Computed properties of Sb2ScAlO6 (Pmm2)

Sb2ScAlO6 was derived from Bi2RuFeO6 (Pmm2; itself made from BiFeO3 by substitution) by replacing Bi by Sb, then replacing Ru by Ti, then replacing Fe by Al, then replacing Ti by Sc.

rev-vdW-DF2: plane-wave DFT (VASP), gave the structure

Computing times, on virtual CPUs of a shared server
Method | k-points | One run
rev-vdW-DF2 (VASP) | 8×4×7 | 2.6 min on 2 CPUs
One run is the wall time to compute the 10-atom cell from scratch, at fixed geometry with those k-points, plus any analysis of its bands, orbitals and charges, which differs between methods.

A machine-learned potential finds that this structure, once disturbed, distorts and gains at least 107 meV per atom.

data_Sb2ScAlO6
_symmetry_space_group_name_H-M 'Pmm2'
_symmetry_Int_Tables_number 25
_cell_length_a 3.714
_cell_length_b 7.315
_cell_length_c 4.701
_cell_angle_alpha 90
_cell_angle_beta 90
_cell_angle_gamma 90
loop_
_atom_site_label
_atom_site_fract_x
_atom_site_fract_y
_atom_site_fract_z
O1 0 0 0.1097
O2 0 0.2664 0.6784
O3 0.5 0 0.6866
O4 0 0.5 0.1555
O5 0.5 0.5 0.6614
Al1 0 0.5 0.5303
Sc1 0 0 0.5162
Sb1 0.5 0.2567 0.9497

Sc has 5 O at 1.91 to 2.09 Å; Al has 5 O at 1.76 to 1.96 Å; Sb has 4 O at 2.24 to 2.25 Å.

Band gap (eV): rev-vdW-DF2 gives 0.86
Formation energy (eV/atom): rev-vdW-DF2 gives −2.337
Volume per atom (Å³): rev-vdW-DF2 gives 12.77
Harmonic-mean electron mass (m_e): rev-vdW-DF2 gives 0.321

In rev-vdW-DF2 the gap is indirect; the valence edge is mainly O p and Sb s; the conduction edge is mainly Sb p.